Crystal record: Ge2PbC3 (P3m1)

This crystal was derived from Ge2SiC3 (P3m1; itself made from Ge by substitution) by replacing Si by Pb.

The geometry is from rev-vdW-DF2 (VASP, 520 eV cutoff) under symmetry constraints.

Computing times, on virtual CPUs of a shared server
Method | k-points | One run
rev-vdW-DF2 (VASP) | 15×15×4 | 2.9 min on 2 CPUs
r2SCAN+rVV10 (VASP) | 15×15×4 | 3.8 min on 6 CPUs
One run is the wall time to compute the 6-atom cell from scratch, at fixed geometry with those k-points, plus any analysis of its bands, orbitals and charges, which differs between methods.

The density of states is a broadened average over interpolated bands, and can be 20% or more from the value at the Fermi level itself. The formation energy's elemental references include diamond-cubic C. The k-mesh alone can make changes of about 3% in the density of states, so its trend here is hardly resolved.

{"space_group": "P3m1 (No. 156)", "abc_angstrom": [2.997, 2.997, 11.116], "angles": [90, 90, 120], "sites": [["C", "1c", 0.6667, 0.3333, 0.0306], ["C", "1b", 0.3333, 0.6667, 0.7423], ["C", "1a", 0, 0, 0.7819], ["Pb", "1b", 0.3333, 0.6667, 0.5227], ["Ge", "1a", 0, 0, 0.9629], ["Ge", "1c", 0.6667, 0.3333, 0.2096]]}

Formation energy (eV/atom): rev-vdW-DF2 gives 0.895
Volume per atom (Å³): rev-vdW-DF2 gives 14.41
Density of states at E_F (states/eV per atom): rev-vdW-DF2 gives 0.19

It has no band gap in rev-vdW-DF2, and the states at the Fermi level are mainly Ge p, C p and Pb p.

In rev-vdW-DF2 it is unstable against its elements.